Relaxed structures: Re2S3Te

In Re2S3Te, one S atom in 18 (site 2 of 3) was replaced by Cl or I. All runs used one cell of 36 atoms, in which the atoms and the lattice relaxed.

Re2S3Te (P-1), relaxed in r2SCAN+D3(BJ):
{"group": "P-1", "cell": {"a": 6.487, "b": 6.633, "c": 6.676, "alpha": 88.01, "beta": 74.39, "gamma": 62.02}, "sites": [["Re", "2i", 0.0083, 0.7895, 0.9976], ["Re", "2i", 0.437, 0.824, 0.9895], ["S", "2i", 0.2339, 0.9126, 0.7333], ["S", "2i", 0.2351, 0.1327, 0.2454], ["S", "2i", 0.2443, 0.3832, 0.8286], ["Te", "2i", 0.2719, 0.5931, 0.2613]]}

Re2S3Te (P-1), relaxed in rVV10:
{"group": "P-1", "cell": {"a": 6.59, "b": 6.695, "c": 6.739, "alpha": 87.72, "beta": 62.05, "gamma": 74.09}, "sites": [["Re", "2i", 0.0083, 0.9978, 0.7894], ["Re", "2i", 0.4373, 0.9896, 0.824], ["S", "2i", 0.234, 0.2489, 0.1321], ["S", "2i", 0.2353, 0.7298, 0.9132], ["S", "2i", 0.2448, 0.826, 0.3838], ["Te", "2i", 0.2702, 0.267, 0.5924]]}

Cl substituting for S (site 2 of 3) in Re2S3Te (P-1), 1 in 18, spin-polarized, relaxed in r2SCAN+D3(BJ):
36
Lattice="-1.5545 -4.9981 -6.5198 1.3006 -6.7017 6.2449 -8.3023 -0.8466 6.4452" pbc="T T T"
S -4.164 -6.134 -1.825
S -1.013 -6.422 -1.725
Te -2.432 -3.241 -1.748
Re -0.924 -10.436 -0.305
Re -2.771 -7.073 -0.177
Re -5.638 -6.868 -0.176
Re -1.106 -4.817 -0.058
Re -3.982 -4.615 -0.075
Re -7.584 -4.818 0.052
S -7.376 -8.242 0.949
S -0.896 -8.247 0.87
S -4.02 -2.38 1.058
S -2.598 -11.129 1.317
Te -4.311 -8.457 1.497
S -5.719 -5.27 1.499
S -2.587 -5.558 1.576
Te -0.986 -2.602 1.609
Cl -8.896 -5.699 1.882
Te -7.581 -9.944 4.539
S 0.537 -7.026 4.529
S -5.966 -6.978 4.566
S -2.824 -7.269 4.679
Te -4.234 -4.09 4.67
S -5.936 -1.391 4.886
S -4.576 -10.186 5.11
S -1.2 -4.305 5.173
S -7.666 -4.272 5.255
Re -4.589 -7.928 6.228
Re -7.464 -7.708 6.19
Re -0.971 -7.714 6.15
Re -5.797 -5.463 6.323
Re -2.918 -5.676 6.358
Re -7.681 -2.068 6.439
Te -6.163 -9.277 7.901
S -7.564 -6.121 7.87
S -4.416 -6.411 7.981

Cl substituting for S (site 2 of 3) in Re2S3Te (P-1), 1 in 18, spin-polarized, relaxed in rVV10:
36
Lattice="-1.5724 -5.096 -6.5442 1.3132 -6.7928 6.2381 -8.4411 -0.8443 6.4652" pbc="T T T"
S -4.233 -6.231 -1.864
S -1.033 -6.525 -1.763
Te -2.472 -3.291 -1.794
Re -0.942 -10.603 -0.334
Re -2.817 -7.188 -0.192
Re -5.73 -6.98 -0.189
Re -1.123 -4.895 -0.07
Re -4.046 -4.688 -0.084
Re -7.7 -4.894 0.046
S -0.913 -8.386 0.867
S -7.494 -8.379 0.954
S -4.084 -2.422 1.075
S -2.634 -11.309 1.312
Te -4.379 -8.598 1.518
S -5.809 -5.358 1.516
S -2.626 -5.65 1.591
Te -0.999 -2.648 1.643
Cl -9.03 -5.794 1.911
Te -7.713 -10.084 4.493
S -6.072 -7.074 4.541
S 0.535 -7.12 4.497
Te -4.312 -4.135 4.636
S -2.878 -7.367 4.651
S -6.04 -1.394 4.876
S -4.656 -10.33 5.08
S -1.229 -4.354 5.153
S -7.796 -4.323 5.245
Re -0.996 -7.823 6.144
Re -4.67 -8.04 6.226
Re -7.593 -7.819 6.193
Re -5.897 -5.534 6.327
Re -2.971 -5.749 6.357
Re -7.81 -2.089 6.456
Te -6.266 -9.415 7.936
S -7.689 -6.207 7.901
S -4.489 -6.499 8.008

I substituting for S (site 2 of 3) in Re2S3Te (P-1), 1 in 18, spin-polarized, relaxed in r2SCAN+D3(BJ):
36
Lattice="-1.4307 -5.023 -6.5914 1.1569 -6.7106 6.3041 -8.4623 -0.8607 6.7265" pbc="T T T"
S -4.215 -6.17 -1.75
S -1.073 -6.481 -1.699
Te -2.489 -3.246 -1.697
Re -0.929 -10.472 -0.27
Re -2.794 -7.11 -0.12
Re -5.664 -6.902 -0.076
Re -1.12 -4.846 -0.054
Re -3.993 -4.644 -0.007
Re -7.584 -4.836 0.203
S -0.883 -8.268 0.882
S -7.38 -8.297 1.075
S -4.009 -2.395 1.122
S -2.626 -11.171 1.348
Te -4.312 -8.495 1.575
S -2.566 -5.584 1.62
S -5.682 -5.299 1.596
Te -0.981 -2.639 1.605
I -8.93 -5.669 2.355
S 0.364 -7.021 4.615
Te -7.793 -9.993 4.794
S -3.004 -7.268 4.81
S -6.167 -7.008 4.763
Te -4.425 -4.1 4.842
S -6.133 -1.396 5.12
S -4.749 -10.206 5.277
S -1.366 -4.319 5.307
S -7.863 -4.305 5.516
Re -1.125 -7.726 6.249
Re -4.744 -7.944 6.391
Re -7.629 -7.744 6.428
Re -3.081 -5.69 6.5
Re -5.96 -5.488 6.519
Re -7.849 -2.097 6.708
Te -6.255 -9.281 8.106
S -4.545 -6.431 8.15
S -7.694 -6.156 8.105

I substituting for S (site 2 of 3) in Re2S3Te (P-1), 1 in 18, spin-polarized, relaxed in rVV10:
36
Lattice="-1.4479 -5.1184 -6.6078 1.1668 -6.8066 6.2967 -8.6032 -0.8634 6.7414" pbc="T T T"
S -4.283 -6.272 -1.784
S -1.095 -6.592 -1.726
Te -2.532 -3.297 -1.738
Re -0.945 -10.641 -0.293
Re -2.841 -7.228 -0.125
Re -5.758 -7.017 -0.086
Re -1.138 -4.927 -0.059
Re -4.059 -4.72 -0.012
Re -7.702 -4.914 0.191
S -0.9 -8.409 0.886
S -7.502 -8.434 1.082
S -4.072 -2.436 1.141
S -2.666 -11.354 1.351
Te -4.386 -8.637 1.605
S -2.608 -5.676 1.642
S -5.775 -5.389 1.613
Te -0.994 -2.683 1.639
I -9.07 -5.755 2.38
S 0.356 -7.119 4.578
Te -7.927 -10.139 4.746
S -6.275 -7.111 4.739
S -3.062 -7.372 4.781
Te -4.505 -4.153 4.805
S -6.237 -1.406 5.098
S -4.829 -10.356 5.246
S -1.396 -4.373 5.287
S -7.996 -4.367 5.504
Re -1.152 -7.839 6.241
Re -4.826 -8.062 6.39
Re -7.76 -7.861 6.432
Re -3.136 -5.769 6.5
Re -6.063 -5.566 6.522
Re -7.982 -2.121 6.713
Te -6.36 -9.424 8.14
S -7.822 -6.247 8.137
S -4.621 -6.524 8.177
